Relaxed structures: Ag2CrInO4

In Ag2CrInO4, every Cr atom was replaced by Ti, Mn or Fe. Each began in the structure of Ag2CrInO4, and the atoms and the lattice relaxed within its symmetry.

Ag2CrInO4 (C2/m), spin-polarized, not the ground state, relaxed in HSE06:
{"group": "C2/m", "cell": {"a": 5.448, "b": 3.149, "c": 12.463, "beta": 90.04}, "sites": [["Ag", "4i", 0.1663, 0.5, 0.7415], ["Cr", "2c", 0, 0, 0.5], ["In", "2a", 0, 0, 0], ["O", "4i", 0.1664, 0.5, 0.5743], ["O", "4i", 0.1664, 0.5, 0.9089]]}

Ag2CrInO4 (C2/m), spin-polarized, not the ground state, relaxed in HISS:
{"group": "C2/m", "cell": {"a": 5.427, "b": 3.137, "c": 12.407, "beta": 90.05}, "sites": [["Ag", "4i", 0.1664, 0.5, 0.742], ["Cr", "2c", 0, 0, 0.5], ["In", "2a", 0, 0, 0], ["O", "4i", 0.1664, 0.5, 0.9094], ["O", "4i", 0.1665, 0.5, 0.5748]]}

Ag2MnInO4 (started in C2/m), spin-polarized, unstable to distortion according to a learned potential, relaxed in HSE06:
{"group": "P2/m", "cell": {"a": 5.371, "b": 3.255, "c": 12.489, "beta": 92.0}, "sites": [["Ag", "2m", 0.3182, 0, 0.743], ["Ag", "2n", 0.1815, 0.5, 0.257], ["In", "1a", 0, 0, 0], ["In", "1e", 0.5, 0.5, 0], ["Mn", "1c", 0, 0, 0.5], ["Mn", "1h", 0.5, 0.5, 0.5], ["O", "2m", 0.3147, 0, 0.5766], ["O", "2m", 0.3302, 0, 0.9101], ["O", "2n", 0.1698, 0.5, 0.0899], ["O", "2n", 0.185, 0.5, 0.4234]]}

Ag2MnInO4 (C2/m), spin-polarized, unstable to distortion according to a learned potential, relaxed in HISS:
{"group": "C2/m", "cell": {"a": 5.347, "b": 3.237, "c": 12.433, "beta": 91.91}, "sites": [["Ag", "4i", 0.181, 0.5, 0.2566], ["In", "2a", 0, 0, 0], ["Mn", "2c", 0, 0, 0.5], ["O", "4i", 0.1697, 0.5, 0.0894], ["O", "4i", 0.1857, 0.5, 0.4232]]}

Ag2FeInO4 (C2/m), spin-polarized, relaxed in r2SCAN:
{"group": "C2/m", "cell": {"a": 5.501, "b": 3.153, "c": 12.521, "beta": 90.01}, "sites": [["Ag", "4i", 0.167, 0.5, 0.2574], ["Fe", "2c", 0, 0, 0.5], ["In", "2a", 0, 0, 0], ["O", "4i", 0.1672, 0.5, 0.4231], ["O", "4i", 0.1674, 0.5, 0.0905]]}

Ag2FeInO4 (C2/m), spin-polarized, relaxed in HSE06:
{"group": "C2/m", "cell": {"a": 5.515, "b": 3.169, "c": 12.491, "beta": 90.03}, "sites": [["Ag", "4i", 0.1668, 0.5, 0.7432], ["Fe", "2c", 0, 0, 0.5], ["In", "2a", 0, 0, 0], ["O", "4i", 0.1669, 0.5, 0.9102], ["O", "4i", 0.1674, 0.5, 0.5767]]}

Ag2FeInO4 (C2/m), spin-polarized, relaxed in HISS:
{"group": "C2/m", "cell": {"a": 5.486, "b": 3.155, "c": 12.438, "beta": 90.03}, "sites": [["Ag", "4i", 0.1668, 0.5, 0.7437], ["Fe", "2c", 0, 0, 0.5], ["In", "2a", 0, 0, 0], ["O", "4i", 0.1669, 0.5, 0.9106], ["O", "4i", 0.1673, 0.5, 0.577]]}

Ag2TiInO4 (C2/m), held on the lattice of Ag2CrInO4, spin-polarized, relaxed in PBEsol:
{"group": "C2/m", "cell": {"a": 5.393, "b": 3.126, "c": 12.426, "beta": 90.2}, "sites": [["Ag", "4i", 0.1665, 0.5, 0.7431], ["In", "2a", 0, 0, 0], ["O", "4i", 0.1654, 0.5, 0.9074], ["O", "4i", 0.1666, 0.5, 0.5766], ["Ti", "2c", 0, 0, 0.5]]}

Ag2TiInO4 (C2/m), held on the lattice of Ag2CrInO4, spin-polarized, relaxed in HSE06:
{"group": "C2/m", "cell": {"a": 5.447, "b": 3.149, "c": 12.463, "beta": 90.05}, "sites": [["Ag", "4i", 0.1689, 0.5, 0.7436], ["In", "2a", 0, 0, 0], ["O", "4i", 0.1664, 0.5, 0.9097], ["O", "4i", 0.1692, 0.5, 0.5775], ["Ti", "2c", 0, 0, 0.5]]}

Ag2TiInO4 (C2/m), held on the lattice of Ag2CrInO4, spin-polarized, relaxed in HISS:
{"group": "C2/m", "cell": {"a": 5.427, "b": 3.137, "c": 12.407, "beta": 90.03}, "sites": [["Ag", "4i", 0.1689, 0.5, 0.7441], ["In", "2a", 0, 0, 0], ["O", "4i", 0.1665, 0.5, 0.9102], ["O", "4i", 0.1699, 0.5, 0.5783], ["Ti", "2c", 0, 0, 0.5]]}
